Relaxed structures: MoO3

Shear strain was applied to MoO3 between [001] and [010]. The strain is the decrease of the right angle between them, in hundredths of a radian. Only the atoms relaxed in the strained cells.

MoO3 (Pna21), relaxed in LDA (VASP):
{"group": "Pna2_1", "cell": {"a": 5.447, "b": 5.295, "c": 7.151}, "sites": [["Mo", "4a", 0.0742, 0.5038, 0.5], ["O", "4a", 0.0087, 0.4219, 0.7469], ["O", "4a", 0.2011, 0.7776, 0.9543], ["O", "4a", 0.2474, 0.2726, 0.0384]]}

MoO3 (Pna21), +0.75% shear strain between [001] and [010], relaxed in LDA (VASP):
{"group": "Pc", "cell": {"a": 5.285, "b": 5.436, "c": 8.866, "beta": 126.16}, "sites": [["Mo", "2a", 0.255, 0.324, 0.0005], ["Mo", "2a", 0.7461, 0.1761, 0.5006], ["O", "2a", 0.0742, 0.2395, 0.7466], ["O", "2a", 0.4193, 0.26, 0.247], ["O", "2a", 0.5104, 0.002, 0.5381], ["O", "2a", 0.565, 0.4979, 0.0377], ["O", "2a", 0.9224, 0.0531, 0.9544], ["O", "2a", 0.9868, 0.447, 0.4543]]}

MoO3 (Pna21), +1.5% shear strain between [001] and [010], relaxed in LDA (VASP):
{"group": "Pc", "cell": {"a": 5.285, "b": 5.436, "c": 8.834, "beta": 125.88}, "sites": [["Mo", "2a", 0.255, 0.3241, 0.0004], ["Mo", "2a", 0.7461, 0.1762, 0.5006], ["O", "2a", 0.0738, 0.2391, 0.7464], ["O", "2a", 0.4194, 0.2598, 0.2472], ["O", "2a", 0.5101, 0.0023, 0.5382], ["O", "2a", 0.5649, 0.4975, 0.0374], ["O", "2a", 0.9225, 0.0534, 0.9546], ["O", "2a", 0.9874, 0.4469, 0.4544]]}

MoO3 (Pna21), +2.25% shear strain between [001] and [010], relaxed in LDA (VASP):
{"group": "Pc", "cell": {"a": 5.285, "b": 5.436, "c": 8.802, "beta": 125.61}, "sites": [["Mo", "2a", 0.2551, 0.3241, 0.0004], ["Mo", "2a", 0.7462, 0.1763, 0.5006], ["O", "2a", 0.0734, 0.2388, 0.7462], ["O", "2a", 0.4194, 0.2596, 0.2474], ["O", "2a", 0.5101, 0.0024, 0.5384], ["O", "2a", 0.5646, 0.4974, 0.0371], ["O", "2a", 0.9227, 0.0536, 0.9546], ["O", "2a", 0.9876, 0.4469, 0.4543]]}
